Relaxed structures: MnCoSi

In MnCoSi, every Co atom was replaced by Ni, Rh, Hf or Ir. Each began in the structure of MnCoSi, and the atoms and the lattice relaxed within its symmetry.

MnHfSi (Cmcm), spin-polarized, relaxed in r2SCAN (VASP) (doubtful):
{"group": "Cmcm", "cell": {"a": 3.651, "b": 9.578, "c": 5.243}, "sites": [["Hf", "4c", 0, 0.3, 0.25], ["Mn", "4a", 0, 0, 0], ["Si", "4c", 0, 0.4071, 0.75]]}

MnIrSi (Pnma), spin-polarized, relaxed in PBEsol (VASP):
{"group": "Pnma", "cell": {"a": 5.898, "b": 3.827, "c": 7.188}, "sites": [["Ir", "4c", 0.1638, 0.25, 0.5627], ["Mn", "4c", 0.0329, 0.25, 0.1835], ["Si", "4c", 0.2399, 0.75, 0.3781]]}

MnIrSi (Pnma), held on the lattice of MnCoSi, spin-polarized, relaxed in PBEsol (VASP):
{"group": "Pnma", "cell": {"a": 5.613, "b": 3.6, "c": 6.781}, "sites": [["Ir", "4c", 0.1564, 0.25, 0.5635], ["Mn", "4c", 0.0337, 0.25, 0.1884], ["Si", "4c", 0.235, 0.25, 0.8837]]}
